Relaxed structures: TeO2

In TeO2, every O atom was replaced by S or Se. Each began in the structure of TeO2, and the atoms and the lattice relaxed within its symmetry.

TeS2 (P43212), relaxed in PBE (VASP):
{"group": "P4_32_12", "cell": {"a": 6.201, "c": 8.827}, "sites": [["S", "8b", 0.1173, 0.2747, 0.7871], ["Te", "4a", 0.0421, 0.0421, 0]]}

TeSe2 (P43212), relaxed in PBE (VASP):
{"group": "P4_32_12", "cell": {"a": 6.526, "c": 9.187}, "sites": [["Se", "8b", 0.1026, 0.3004, 0.7835], ["Te", "4a", 0.0448, 0.0448, 0]]}
